Crystal record: Cu6GaSn (P-6m2)

Cu6GaSn was built from Cu3Sn (P63/mmc) by making a 1 + 1 superlattice of Sn and Ga (0001) planes.

How was it computed?
PBE: plane-wave DFT (GPAW), gave the structure
SevenNet-0: machine-learned potential, relaxed for itself

Computing times, on virtual CPUs of a shared server
Method | k-points | One run
PBE (GPAW) | 9×8×8 | 1.9 min on 2 CPUs
r2SCAN (VASP) | 9×8×8 | not given
SevenNet-0 | n/a | under 1 s on 1 CPU
One run is the wall time to compute the 8-atom cell from scratch, at fixed geometry with those k-points, plus any analysis of its bands, orbitals and charges, which differs between methods.

The density of states is a broadened average over interpolated bands, and can be 20% or more from the value at the Fermi level itself.

Where are the atoms?
The crystal is hexagonal (P-6m2). Its primitive cell in fractional coordinates:
a, b, c = 4.291, 5.445, 5.445 Å; α, β, γ = 120°, 90°, 90°
Cu 0.25 0.835 0.6699
Cu 0.75 0.6856 0.8428
Cu 0.75 0.1572 0.8428
Cu 0.25 0.835 0.165
Cu 0.25 0.3301 0.165
Cu 0.75 0.1572 0.3144
Ga 0.75 0.6667 0.3333
Sn 0.25 0.3333 0.6667

What is known of its stability?
At 0 K, SevenNet-0 finds no imaginary vibration in a supercell of 64 atoms.

What does the calculation predict?
Method | Formation energy (eV/atom) | Volume per atom (Å³) | Bulk modulus (GPa) | Density of states within 0.4 eV of E_F (states/eV per atom)
PBE | −0.033 | 13.77 | n/a | 0.31
SevenNet-0 | −0.039 | 13.56 | 117 | n/a

It has no band gap in PBE.